Relaxed structures: GeSb2Se4

In GeSb2Se4, every Se atom was replaced by S or Te. Each began in the structure of GeSb2Se4, and the atoms and the lattice relaxed within its symmetry.

GeSb2Se4 (I-4m2), unstable to distortion according to a learned potential, relaxed in PBEsol (GPAW):
{"group": "I-4m2", "cell": {"a": 5.641, "c": 11.128}, "sites": [["Ge", "2a", 0, 0, 0], ["Sb", "2b", 0, 0, 0.5], ["Sb", "2d", 0, 0.5, 0.75], ["Se", "4e", 0, 0, 0.2465], ["Se", "4f", 0, 0.5, 0.0045]]}

GeSb2S4 (I-4m2), unstable to distortion according to a learned potential, relaxed in PBEsol (GPAW):
{"group": "I-4m2", "cell": {"a": 5.407, "c": 10.694}, "sites": [["Ge", "2a", 0, 0, 0], ["S", "4e", 0, 0, 0.2473], ["S", "4f", 0, 0.5, 0.002], ["Sb", "2b", 0, 0, 0.5], ["Sb", "2d", 0, 0.5, 0.75]]}

GeSb2S4 (I-4m2), held on the lattice of GeSb2Se4, relaxed in PBEsol (GPAW):
{"group": "I-4m2", "cell": {"a": 5.641, "c": 11.128}, "sites": [["Ge", "2a", 0, 0, 0], ["S", "4e", 0, 0, 0.2518], ["S", "4f", 0, 0.5, 0.506], ["Sb", "2b", 0, 0, 0.5], ["Sb", "2d", 0, 0.5, 0.75]]}
